Hf2ZrCN2 (Imm2)

The starting structure is that of HfN (Fm-3m), with 1/3 of the N replaced by C and 1/3 of the Hf replaced by Zr in one ordered arrangement.

The geometry is from LDA (VASP, 520 eV cutoff) under symmetry constraints. Values from the machine-learned potential PET-OMAD-S follow a separate relaxation.

Computing times, on virtual CPUs of a shared server
Method | k-points | One run
LDA (VASP) | 12×12×12 | 4.9 min on 1 CPU
PET-OMAD-S | n/a | 1 s on 1 CPU
One run is the wall time to compute the 6-atom cell from scratch, at fixed geometry with those k-points, plus any analysis of its bands, orbitals and charges, which differs between methods.

The density of states is a broadened average over interpolated bands, and can be 20% or more from the value at the Fermi level itself. The formation energy's elemental references include diamond-cubic C. The k-mesh alone can make changes of about 3% in the density of states, so its trend here is hardly resolved.

The crystal is orthorhombic (Imm2). Its primitive cell in JSON:
{"lattice_angstrom": [[-3.2022, 0.0, 0.0], [0.0, -4.5196, 0.0], [1.6011, 2.2598, 4.8089]], "species": ["C", "N", "N", "Zr", "Hf", "Hf"], "fractional": [[0.0031, 0.5031, 0.0063], [0.3346, 0.8346, 0.6692], [0.6621, 0.1621, 0.3242], [0.3351, 0.3351, 0.6702], [0.0001, 0.0001, 0.0002], [0.6649, 0.6649, 0.3298]]}

At 0 K, PET-OMAD-S finds no imaginary vibration in a supercell of 24 atoms.

Formation energy (eV/atom): LDA gives −1.852, PET-OMAD-S gives −1.695
Volume per atom (Å³): LDA gives 11.60, PET-OMAD-S gives 11.80
Bulk modulus (GPa): PET-OMAD-S gives 242
Density of states at E_F (states/eV per atom): LDA gives 0.26

It has no band gap in LDA, and the states at the Fermi level are mainly Hf d and Zr d.